Crystal record: LiPbBi (F-43m)

LiPbBi was modelled from LiMgBi (F-43m) by replacing Mg by Pb.

VASP relaxed the cell in LDA, with PBE PAW potentials (Li_sv, Pb_d, Bi_d), a 520 eV cutoff, Gaussian smearing of 0.1 eV. A copy was also relaxed with the machine-learned potential MACE-MPA-0, r2SCAN (GPAW) and revPBE (GPAW).

Computing times, on virtual CPUs of a shared server
Method | k-points | One run
LDA (VASP) | 10×10×10 | not given
revPBE (GPAW) | 10×10×10 | 52 s on 2 CPUs
r2SCAN (GPAW) | 10×10×10 | 2.1 min on 2 CPUs
MACE-MPA-0 | n/a | under 1 s on 1 CPU
One run is the wall time to compute the 3-atom cell from scratch, at fixed geometry with those k-points, plus any analysis of its bands, orbitals and charges, which differs between methods.

A machine-learned potential finds that this structure, once disturbed, distorts and gains at least 10 meV per atom. The density of states is a broadened average over interpolated bands, and can be 20% or more from the value at the Fermi level itself. The Fermi velocity is from interpolated bands, which at times puts it 10 to 20% too low.

Property | Method and value
Formation energy (eV/atom) | LDA gives −0.125, MACE-MPA-0 gives −0.144, revPBE gives −0.153
Volume per atom (Å³) | LDA gives 31.36, MACE-MPA-0 gives 34.03, r2SCAN gives 33.49, revPBE gives 34.81
Bulk modulus (GPa) | MACE-MPA-0 gives 28
Density of states at E_F (states/eV per atom) | LDA gives 0.26, r2SCAN gives 0.20, revPBE gives 0.22
Highest phonon at Γ (cm⁻¹) | LDA gives 170, MACE-MPA-0 gives 156, r2SCAN gives 165, revPBE gives 150
Mean Fermi velocity (10⁵ m/s) | LDA gives 5.2, r2SCAN gives 4.7, revPBE gives 4.3

It has no band gap in LDA, and the states at the Fermi level are mainly Bi p and Pb p.

At 0 K, LDA finds almost no stiffness against one strain, though revPBE finds no imaginary vibration at the zone centre.

The crystal is cubic (F-43m). Its primitive cell in extended XYZ format, in Å:
3
Lattice="0 3.6097 3.6097 3.6097 0 3.6097 3.6097 3.6097 0" pbc="T T T"
Li 0 0 0
Pb 3.61 3.61 3.61
Bi 5.415 5.415 5.415